Relaxed structures: BN

Films of BN with (110) faces were cut to different thicknesses. Each has the bulk's composition, and bare surfaces. The in-plane lattice was held at the bulk's, and all atoms relaxed.

The (110) surface of BN (F-43m), 3.8 Å film, relaxed in PBEsol (VASP):
6
Lattice="3.6077 0 0 0 2.551 0 0 0 15.551" pbc="T T F"
N 0.994 0 6.47
B 1.659 1.276 6.671
B 0.036 0 7.776
N 2.774 1.276 7.776
B 1.659 1.276 8.88
N 0.994 0 9.081

The (110) surface of BN (F-43m), 7.7 Å film, relaxed in PBEsol (VASP):
12
Lattice="3.6077 0 0 0 2.551 0 0 0 19.3776" pbc="T T F"
N 0.976 0 6.504
B 1.641 1.276 6.718
B 0.013 0 7.72
N 2.745 1.276 7.745
N 0.922 0 9.054
B 1.821 1.276 9.066
B 0.017 0 10.312
N 2.726 1.276 10.323
N 0.942 0 11.633
B 1.816 1.276 11.657
B 3.445 0 12.66
N 2.78 1.276 12.874
